Computed properties of TiCuAl5 (P4/mmm)

This crystal was modelled from TiCoAl5 (P4/mmm) by replacing Co by Cu.

How was it computed?
The geometry is from r2SCAN (our DFT code, 500 eV cutoff) under symmetry constraints. Values from the hybrid HSE06 (our DFT code) and PBEsol (our DFT code) follow a separate relaxation.

Computing times, on virtual CPUs of a shared AMD EPYC server
Method | k-points | One run
r2SCAN (our DFT code) | 9×9×6 | 24 s on 1 CPU
PBEsol (our DFT code) | 9×9×6 | 14 s on 1 CPU
SCAN (VASP) | 9×9×6 | not given
OFR2 (VASP) | 9×9×6 | not given
HSE06 (our DFT code) | 7×7×5 | 42 s on 2 CPUs
One run is the wall time to compute the 7-atom cell from scratch, at fixed geometry with those k-points, plus any analysis of its bands, orbitals and charges, which differs between methods.

The resistivity is only the part that phonons cause in a perfect, ordered crystal, by the Boltzmann equation with harmonic phonons and no thermal expansion. In tests, half of 74 compounds measured 1.1 to 2 times r2SCAN's value, or 1.2 to 2.1 times PBEsol's, in part from their defects. A quarter measured more, carbides often several times as much, and a few about a third less than was computed. The mean over directions is the inverse of the mean conductivity, and is near a polycrystal's value. HSE06 tends to make a metal's bands too wide and its moments too large, so a GGA is often nearer to measurement. The density of states is a broadened average over interpolated bands, and can be 20% or more from the value at the Fermi level itself.

Where are the atoms?
The crystal is tetragonal (P4/mmm). Its primitive cell in extended XYZ format, in Å:
7
Lattice="4.0958 0 0 0 4.0958 0 0 0 6.5345" pbc="T T T"
Al 2.048 2.048 0
Al 0 2.048 1.89
Al 0 2.048 4.645
Al 2.048 0 1.89
Al 2.048 0 4.645
Ti 0 0 0
Cu 0 0 3.267

What does the calculation predict?
Property | r2SCAN | HSE06 | PBEsol
Formation energy (eV/atom) | −0.249 | −0.228 | −0.224
Volume per atom (Å³) | 15.66 | 15.80 | 15.57
Resistivity from phonons at 300 K (mean over directions), in μΩ cm | 21.7 | n/a | 23.2
Bulk modulus (GPa) | n/a | 101 | 107
Density of states at E_F (states/eV per atom) | 0.55 | 0.45 | 0.59

It has no band gap in r2SCAN. It has none in HSE06 either. The force field EAM disagrees on the volume per atom, giving 17.41 Å³.

What is known of its stability?
At 0 K, r2SCAN finds no imaginary vibration in a supercell of 126 atoms.